Relaxed structures: HfZrPtSe6

One point defect at a time was put into HfZrPtSe6: Pt-on-Se antisite (site 5 of 6); Pt-on-Hf antisite. The perfect cell has 36 atoms. Its lattice was held, and the atoms relaxed.

A neutral Pt-on-Se antisite (site 5 of 6) in HfZrPtSe6 (P3m1), 36-atom cell, relaxed in r2SCAN+rVV10:
{"group": "P3m1", "cell": {"a": 7.49, "c": 17.869}, "sites": [["Hf", "1c", "2/3", "1/3", 0.6601], ["Hf", "3d", 0.1666, 0.3333, 0.6597], ["Pt", "1a", 0, 0, 0.1048], ["Pt", "1c", "2/3", "1/3", 0.3242], ["Pt", "3d", 0.1665, 0.3329, 0.3287], ["Se", "1a", 0, 0, 0.4016], ["Se", "1a", 0, 0, 0.747], ["Se", "1b", "1/3", "2/3", 0.2568], ["Se", "1b", "1/3", "2/3", 0.5715], ["Se", "1b", "1/3", "2/3", 0.9271], ["Se", "3d", 0.0006, 0.5003, 0.7472], ["Se", "3d", 0.3244, 0.1622, 0.2545], ["Se", "3d", 0.3335, 0.1667, 0.9226], ["Se", "3d", 0.3336, 0.1668, 0.5721], ["Se", "3d", 0.5009, 0.0017, 0.1012], ["Se", "3d", 0.5023, 0.0045, 0.3993], ["Zr", "1c", "2/3", "1/3", 0.0113], ["Zr", "3d", 0.1626, 0.3252, 0.0133]]}

A neutral Pt-on-Se antisite (site 5 of 6) in HfZrPtSe6 (P3m1), 36-atom cell, relaxed in rVV10:
{"group": "P3m1", "cell": {"a": 7.601, "c": 17.765}, "sites": [["Hf", "1c", "2/3", "1/3", 0.66], ["Hf", "3d", 0.1666, 0.3333, 0.6595], ["Pt", "1a", 0, 0, 0.1051], ["Pt", "1c", "2/3", "1/3", 0.326], ["Pt", "3d", 0.1665, 0.333, 0.3303], ["Se", "1a", 0, 0, 0.4056], ["Se", "1a", 0, 0, 0.7486], ["Se", "1b", "1/3", "2/3", 0.2558], ["Se", "1b", "1/3", "2/3", 0.5694], ["Se", "1b", "1/3", "2/3", 0.9242], ["Se", "3d", 0.0008, 0.5004, 0.7489], ["Se", "3d", 0.3243, 0.1622, 0.2535], ["Se", "3d", 0.3335, 0.1667, 0.9196], ["Se", "3d", 0.3337, 0.1669, 0.5702], ["Se", "3d", 0.5008, 0.0015, 0.1013], ["Se", "3d", 0.502, 0.004, 0.4033], ["Zr", "1c", "2/3", "1/3", 0.0102], ["Zr", "3d", 0.1627, 0.3254, 0.0118]]}

A neutral Pt-on-Hf antisite in HfZrPtSe6 (P3m1), 36-atom cell, relaxed in r2SCAN+rVV10:
{"group": "P3m1", "cell": {"a": 7.49, "c": 17.869}, "sites": [["Hf", "3d", 0.3331, 0.1666, 0.6593], ["Pt", "1b", "1/3", "2/3", 0.3342], ["Pt", "1b", "1/3", "2/3", 0.6586], ["Pt", "3d", 0.3332, 0.1666, 0.3344], ["Se", "1a", 0, 0, 0.2624], ["Se", "1a", 0, 0, 0.572], ["Se", "1a", 0, 0, 0.9164], ["Se", "1c", "2/3", "1/3", 0.0955], ["Se", "1c", "2/3", "1/3", 0.4072], ["Se", "1c", "2/3", "1/3", 0.7464], ["Se", "3d", 0, 0.5, 0.262], ["Se", "3d", 0.0005, 0.5002, 0.918], ["Se", "3d", 0.0133, 0.5066, 0.5738], ["Se", "3d", 0.1662, 0.3324, 0.0957], ["Se", "3d", 0.1666, 0.3333, 0.4064], ["Se", "3d", 0.1739, 0.3478, 0.7441], ["Zr", "1b", "1/3", "2/3", 0.0071], ["Zr", "3d", 0.3337, 0.1668, 0.0064]]}

A neutral Pt-on-Hf antisite in HfZrPtSe6 (P3m1), 36-atom cell, relaxed in rVV10:
{"group": "P3m1", "cell": {"a": 7.601, "c": 17.765}, "sites": [["Hf", "3d", 0.5003, 0.0005, 0.6591], ["Pt", "1a", 0, 0, 0.3346], ["Pt", "1a", 0, 0, 0.6573], ["Pt", "3d", 0.5001, 0.0002, 0.335], ["Se", "1b", "1/3", "2/3", 0.0974], ["Se", "1b", "1/3", "2/3", 0.4104], ["Se", "1b", "1/3", "2/3", 0.7479], ["Se", "1c", "2/3", "1/3", 0.2604], ["Se", "1c", "2/3", "1/3", 0.5695], ["Se", "1c", "2/3", "1/3", 0.9146], ["Se", "3d", 0.162, 0.3239, 0.5706], ["Se", "3d", 0.1664, 0.3327, 0.9166], ["Se", "3d", 0.1667, 0.3334, 0.2599], ["Se", "3d", 0.3216, 0.1608, 0.7456], ["Se", "3d", 0.3331, 0.1666, 0.4093], ["Se", "3d", 0.3343, 0.1672, 0.0977], ["Zr", "1a", 0, 0, 0.0072], ["Zr", "3d", 0.0003, 0.5002, 0.0065]]}
